Relaxed structures: WP2

In WP2, one W atom in 12 was replaced by Mn, Cd or Sb. All runs used one cell of 36 atoms, in which the atoms and the lattice relaxed.

WP2 (Cmc21), relaxed in PBEsol:
{"group": "Cmc2_1", "cell": {"a": 3.147, "b": 11.137, "c": 4.957}, "sites": [["P", "4a", 0, 0.297, 0.7004], ["P", "4a", 0, 0.43, 0.3829], ["W", "4a", 0, 0.0932, 0.4996]]}

Mn substituting for W in WP2 (Cmc21), 1 in 12, spin-polarized, relaxed in PBEsol:
36
Lattice="4.6943 -5.5524 4.9437 -4.6943 5.552 4.9432 -4.6943 -5.5524 4.9437" pbc="T T T"
P -1.565 -0.797 1.89
P -1.565 -2.262 3.463
P 1.562 -2.245 3.455
P -3.129 3.29 3.456
P -3.119 -4.766 4.373
P -0.01 -4.766 4.373
P 3.13 -4.77 4.371
P -1.565 0.774 4.366
W -3.126 -1.043 4.948
W -0.003 -1.043 4.948
P -4.699 2.246 5.918
P -3.062 -3.318 5.982
P -0.068 -3.318 5.982
P -3.108 -6.293 6.839
P -0.022 -6.293 6.839
P -4.692 -0.777 6.836
P -1.565 -0.788 6.852
W -4.69 -4.521 7.413
Mn -1.565 -4.464 7.426
W 1.56 -4.521 7.413
W -6.259 1.031 7.413
W -3.132 1.042 7.415
P 0.003 -7.798 8.399
P -4.694 -2.263 8.4
P -1.565 -2.305 8.4
P -3.101 -4.778 9.265
P -0.028 -4.778 9.265
W -1.565 -6.586 9.875
W -6.259 -1.031 9.894
W -3.132 -1.043 9.883
W 0.002 -1.043 9.883
P -1.565 -8.836 10.875
P -6.259 -3.298 10.877
P -3.125 -3.306 10.861
P -3.132 -6.329 11.779
W -4.692 -4.51 12.358

Mn substituting for W in WP2 (Cmc21), 1 in 12, spin-polarized, relaxed in r2SCAN:
36
Lattice="4.7598 -5.5746 4.9795 -4.7598 5.5726 4.9773 -4.7598 -5.5746 4.9795" pbc="T T T"
P -1.587 -0.796 1.901
P -1.587 -2.246 3.486
P 1.59 -2.222 3.478
P -3.172 3.329 3.477
P -3.162 -4.796 4.406
P -0.011 -4.796 4.406
P 3.173 -4.797 4.401
P -1.587 0.766 4.399
W -3.168 -1.046 4.991
W -0.005 -1.046 4.991
W -4.761 4.524 4.981
P -3.126 -3.354 6.018
P -0.047 -3.354 6.018
P -4.765 2.222 5.952
P -3.171 -6.319 6.877
P -0.002 -6.319 6.877
P -4.758 -0.77 6.886
P -1.587 -0.776 6.898
W -4.775 -4.544 7.474
Mn -1.587 -4.465 7.465
W 1.602 -4.544 7.474
W -6.346 1.035 7.476
W -3.173 1.047 7.475
P -0.004 -7.796 8.458
P -1.587 -2.275 8.454
P -4.761 -2.246 8.456
P -3.16 -4.813 9.327
P -0.013 -4.813 9.327
W -1.587 -6.615 9.966
W -3.172 -1.05 9.96
W -6.346 -1.038 9.971
P -1.587 -8.897 10.946
P -3.168 -3.353 10.932
P -6.346 -3.339 10.953
P -3.175 -6.345 11.865
W -4.76 -4.527 12.455

Cd substituting for W in WP2 (Cmc21), 1 in 12, relaxed in PBEsol:
36
Lattice="4.7607 -5.6089 4.9867 -4.7607 5.5967 4.9731 -4.7607 -5.6089 4.9867" pbc="T T T"
P -1.587 -0.811 1.922
P -1.587 -2.282 3.516
P 1.611 -2.254 3.517
P -3.184 3.323 3.491
P -3.141 -4.826 4.398
P -0.032 -4.826 4.398
P 3.174 -4.801 4.414
P -1.587 0.779 4.41
W -3.175 -1.052 5.007
W 0.002 -1.052 5.007
P -3.389 -3.285 5.895
P 0.215 -3.285 5.895
P -4.768 2.246 5.958
P -3.282 -6.48 6.847
P 0.108 -6.48 6.847
P -4.759 -0.784 6.915
P -1.587 -0.786 6.94
Cd -1.587 -4.453 7.233
W -4.791 -4.59 7.484
W 1.617 -4.59 7.484
W -6.348 1.042 7.478
W -3.168 1.043 7.483
P -0.025 -7.863 8.503
P -4.751 -2.286 8.477
P -1.587 -2.241 8.555
P -3.219 -4.89 9.393
P 0.045 -4.89 9.393
W -1.587 -6.648 10.016
W -6.348 -1.066 9.972
W -3.165 -1.048 9.969
W -0.009 -1.048 9.969
P -3.167 -3.363 10.945
P -1.587 -8.919 10.966
P -6.348 -3.35 10.975
P -3.175 -6.392 11.902
W -4.767 -4.566 12.47

Cd substituting for W in WP2 (Cmc21), 1 in 12, relaxed in r2SCAN:
36
Lattice="4.8155 -5.6309 5.0228 -4.8155 5.6219 5.0126 -4.8155 -5.6309 5.0228" pbc="T T T"
P -1.605 -0.796 1.936
P -1.605 -2.265 3.531
P 1.63 -2.233 3.532
P -3.223 3.366 3.512
P -3.172 -4.853 4.43
P -0.038 -4.853 4.43
P 3.21 -4.826 4.443
P -1.605 0.773 4.436
W -4.827 4.581 5.031
W -3.21 -1.064 5.05
W 0 -1.064 5.05
P -3.412 -3.322 5.931
P 0.201 -3.322 5.931
P -4.822 2.227 6
P -3.321 -6.5 6.886
P 0.111 -6.5 6.886
P -4.813 -0.777 6.965
P -1.605 -0.772 6.993
Cd -1.605 -4.444 7.331
W -4.844 -4.605 7.543
W 1.633 -4.605 7.543
W -6.421 1.05 7.54
W -3.202 1.049 7.544
P -4.803 -2.265 8.535
P -0.025 -7.864 8.555
P -1.605 -2.205 8.617
P -3.269 -4.925 9.472
P 0.059 -4.925 9.472
W -1.605 -6.68 10.096
W -6.421 -1.073 10.05
W -3.199 -1.05 10.053
P -1.605 -8.981 11.039
P -6.421 -3.393 11.049
P -3.204 -3.404 11.023
P -3.212 -6.408 11.987
W -4.824 -4.582 12.567

Sb substituting for W in WP2 (Cmc21), 1 in 12, relaxed in PBEsol:
36
Lattice="4.8006 -5.5986 4.9914 -4.8006 5.5945 4.9868 -4.8006 -5.5986 4.9914" pbc="T T T"
P -1.6 -0.819 1.925
P -1.6 -2.274 3.537
P 1.623 -2.239 3.518
P -3.2 3.323 3.517
P -3.204 -4.822 4.397
P 0.003 -4.822 4.397
P 3.2 -4.799 4.409
P -1.6 0.774 4.446
W -3.209 -1.037 5.025
W 0.008 -1.037 5.025
P -3.492 -3.283 5.905
P 0.292 -3.283 5.905
P -4.805 2.23 5.982
P -3.325 -6.469 6.851
P 0.124 -6.469 6.851
P -4.806 -0.779 6.933
P -1.6 -0.774 6.928
Sb -1.6 -4.377 7.108
W -4.87 -4.58 7.515
W 1.67 -4.58 7.515
W -6.401 1.044 7.511
W -3.19 1.045 7.501
P -0.023 -7.838 8.509
P -4.801 -2.276 8.508
P -1.6 -2.201 8.559
P -3.232 -4.878 9.396
P 0.032 -4.878 9.396
W -1.6 -6.639 10.046
W -6.401 -1.048 9.985
W -3.181 -1.049 9.985
W -0.019 -1.049 9.985
P -1.6 -8.928 10.984
P -3.196 -3.369 10.973
P -6.401 -3.331 11.002
P -3.195 -6.378 11.925
W -4.811 -4.553 12.492

Sb substituting for W in WP2 (Cmc21), 1 in 12, relaxed in r2SCAN:
36
Lattice="4.8575 -5.6268 5.026 -4.8575 5.6204 5.0189 -4.8575 -5.6268 5.026" pbc="T T T"
P -1.619 -0.811 1.939
P -1.619 -2.265 3.549
P 1.641 -2.221 3.529
P -3.237 3.363 3.533
P -3.236 -4.859 4.432
P -0.002 -4.859 4.432
P 3.238 -4.831 4.44
P -1.619 0.764 4.465
W -3.243 -1.053 5.062
W 0.005 -1.053 5.062
P -3.501 -3.327 5.948
P 0.262 -3.327 5.948
P -4.864 2.209 6.017
P -3.359 -6.488 6.889
P 0.121 -6.488 6.889
P -4.864 -0.78 6.978
P -1.619 -0.752 6.963
Sb -1.619 -4.354 7.211
W -4.93 -4.604 7.566
W 1.691 -4.604 7.566
W -6.477 1.044 7.563
W -3.23 1.051 7.557
P -0.022 -7.847 8.555
P -4.859 -2.263 8.559
P -1.619 -2.153 8.595
P -3.286 -4.927 9.471
P 0.047 -4.927 9.471
W -1.619 -6.684 10.123
W -6.477 -1.064 10.053
W -3.216 -1.06 10.06
W -0.022 -1.06 10.06
P -3.231 -3.418 11.043
P -1.619 -9.002 11.055
P -6.477 -3.382 11.069
P -3.232 -6.407 12.004
W -4.866 -4.576 12.583
